Relaxed structures: La4Zn3

In La4Zn3, every Zn atom was replaced by Al, Ga or Sn. Each began in the structure of La4Zn3, and the atoms and the lattice relaxed within its symmetry.

La4Zn3 (R-3), relaxed in r2SCAN (our DFT code):
{"group": "R-3", "cell": {"a": 14.249, "c": 6.53}, "sites": [["La", "3a", 0, 0, 0], ["La", "3b", 0, 0, 0.5], ["La", "18f", 0.0549, 0.795, 0.1797], ["Zn", "18f", 0.0496, 0.8246, 0.6945]]}

La4Zn3 (R-3), relaxed in PBEsol (our DFT code):
{"group": "R-3", "cell": {"a": 13.978, "c": 6.423}, "sites": [["La", "3a", 0, 0, 0], ["La", "3b", 0, 0, 0.5], ["La", "18f", 0.0537, 0.7968, 0.1828], ["Zn", "18f", 0.0508, 0.8221, 0.6938]]}

La4Zn3 (R-3), relaxed in r2SCAN+SOC (our DFT code):
{"group": "R-3", "cell": {"a": 14.25, "c": 6.532}, "sites": [["La", "3a", 0, 0, 0], ["La", "3b", 0, 0, 0.5], ["La", "18f", 0.055, 0.7951, 0.1794], ["Zn", "18f", 0.0496, 0.8247, 0.6944]]}

La4Zn3 (R-3), relaxed in HISS (our DFT code):
{"group": "R-3", "cell": {"a": 14.427, "c": 6.6}, "sites": [["La", "3a", 0, 0, 0], ["La", "3b", 0, 0, 0.5], ["La", "18f", 0.054, 0.7956, 0.1749], ["Zn", "18f", 0.0486, 0.8237, 0.6872]]}

La4Zn3 (R-3), relaxed in HSE06 (our DFT code):
{"group": "R-3", "cell": {"a": 14.377, "c": 6.588}, "sites": [["La", "3a", 0, 0, 0], ["La", "3b", 0, 0, 0.5], ["La", "18f", 0.0525, 0.7966, 0.1777], ["Zn", "18f", 0.0489, 0.8218, 0.6873]]}

La4Zn3 (R-3), relaxed in optB88-vdW (SIESTA):
{"group": "R-3", "cell": {"a": 14.218, "c": 6.544}, "sites": [["La", "3a", 0, 0, 0], ["La", "3b", 0, 0, 0.5], ["La", "18f", 0.0525, 0.7965, 0.1785], ["Zn", "18f", 0.0486, 0.8223, 0.6904]]}

La4Al3 (R-3), relaxed in PBEsol (our DFT code):
{"group": "R-3", "cell": {"a": 14.076, "c": 6.625}, "sites": [["Al", "18f", 0.0651, 0.8185, 0.7332], ["La", "3a", 0, 0, 0], ["La", "3b", 0, 0, 0.5], ["La", "18f", 0.0627, 0.8097, 0.2258]]}

La4Al3 (R-3), relaxed in r2SCAN+SOC (our DFT code):
{"group": "R-3", "cell": {"a": 14.321, "c": 6.755}, "sites": [["Al", "18f", 0.0658, 0.8217, 0.7343], ["La", "3a", 0, 0, 0], ["La", "3b", 0, 0, 0.5], ["La", "18f", 0.0629, 0.8083, 0.2229]]}

La4Al3 (R-3), relaxed in HSE06 (our DFT code):
{"group": "R-3", "cell": {"a": 14.342, "c": 6.751}, "sites": [["Al", "18f", 0.0645, 0.8228, 0.7316], ["La", "3a", 0, 0, 0], ["La", "3b", 0, 0, 0.5], ["La", "18f", 0.0625, 0.8075, 0.2195]]}

La4Ga3 (R-3), relaxed in PBEsol (our DFT code):
{"group": "R-3", "cell": {"a": 13.949, "c": 6.551}, "sites": [["Ga", "18f", 0.0541, 0.8293, 0.7156], ["La", "3a", 0, 0, 0], ["La", "3b", 0, 0, 0.5], ["La", "18f", 0.062, 0.7983, 0.1925]]}

La4Ga3 (R-3), relaxed in r2SCAN+SOC (our DFT code):
{"group": "R-3", "cell": {"a": 14.111, "c": 6.818}, "sites": [["Ga", "18f", 0.0509, 0.833, 0.7187], ["La", "3a", 0, 0, 0], ["La", "3b", 0, 0, 0.5], ["La", "18f", 0.0636, 0.7941, 0.177]]}

La4Ga3 (R-3), relaxed in HSE06 (our DFT code):
{"group": "R-3", "cell": {"a": 14.157, "c": 6.849}, "sites": [["Ga", "18f", 0.051, 0.8329, 0.7183], ["La", "3a", 0, 0, 0], ["La", "3b", 0, 0, 0.5], ["La", "18f", 0.0628, 0.7952, 0.1758]]}

La4Sn3 (R-3), relaxed in PBEsol (our DFT code):
{"group": "R-3", "cell": {"a": 13.753, "c": 8.163}, "sites": [["La", "3a", 0, 0, 0], ["La", "3b", 0, 0, 0.5], ["La", "18f", 0.0384, 0.5886, 0.8099], ["Sn", "18f", 0.0438, 0.8353, 0.752]]}

La4Sn3 (R-3), relaxed in r2SCAN+SOC (our DFT code):
{"group": "R-3", "cell": {"a": 14.041, "c": 8.397}, "sites": [["La", "3a", 0, 0, 0], ["La", "3b", 0, 0, 0.5], ["La", "18f", 0.0275, 0.5811, 0.7847], ["Sn", "18f", 0.0285, 0.8277, 0.7501]]}

La4Sn3 (R-3), relaxed in HISS (our DFT code):
{"group": "R-3", "cell": {"a": 14.017, "c": 8.417}, "sites": [["La", "3a", 0, 0, 0], ["La", "3b", 0, 0, 0.5], ["La", "18f", 0.0271, 0.5802, 0.7839], ["Sn", "18f", 0.0282, 0.8275, 0.7507]]}

La4Sn3 (R-3), relaxed in HSE06 (our DFT code):
{"group": "R-3", "cell": {"a": 13.982, "c": 8.4}, "sites": [["La", "3a", 0, 0, 0], ["La", "3b", 0, 0, 0.5], ["La", "18f", 0.0302, 0.5824, 0.7895], ["Sn", "18f", 0.032, 0.8296, 0.7511]]}

La4Sn3 (R-3), relaxed in optB88-vdW (SIESTA):
{"group": "R-3", "cell": {"a": 13.969, "c": 8.348}, "sites": [["La", "3a", 0, 0, 0], ["La", "3b", 0, 0, 0.5], ["La", "18f", 0.0347, 0.5861, 0.8004], ["Sn", "18f", 0.038, 0.8331, 0.7498]]}

La4Sn3 (R-3), held on the lattice of La4Zn3, relaxed in r2SCAN (our DFT code):
{"group": "R-3", "cell": {"a": 14.249, "c": 6.53}, "sites": [["La", "3a", 0, 0, 0], ["La", "3b", 0, 0, 0.5], ["La", "18f", 0.0615, 0.7965, 0.1996], ["Sn", "18f", 0.0527, 0.8301, 0.72]]}

La4Sn3 (R-3), held on the lattice of La4Zn3, relaxed in PBEsol (our DFT code):
{"group": "R-3", "cell": {"a": 13.978, "c": 6.423}, "sites": [["La", "3a", 0, 0, 0], ["La", "3b", 0, 0, 0.5], ["La", "18f", 0.0622, 0.8011, 0.2135], ["Sn", "18f", 0.0568, 0.8275, 0.7261]]}

La4Sn3 (R-3), held on the lattice of La4Zn3, relaxed in r2SCAN+SOC (our DFT code):
{"group": "R-3", "cell": {"a": 14.25, "c": 6.532}, "sites": [["La", "3a", 0, 0, 0], ["La", "3b", 0, 0, 0.5], ["La", "18f", 0.0614, 0.7964, 0.1987], ["Sn", "18f", 0.0525, 0.8301, 0.7195]]}

La4Sn3 (R-3), held on the lattice of La4Zn3, relaxed in HSE06 (our DFT code):
{"group": "R-3", "cell": {"a": 14.379, "c": 6.586}, "sites": [["La", "3a", 0, 0, 0], ["La", "3b", 0, 0, 0.5], ["La", "18f", 0.0601, 0.7964, 0.1942], ["Sn", "18f", 0.0514, 0.83, 0.7168]]}
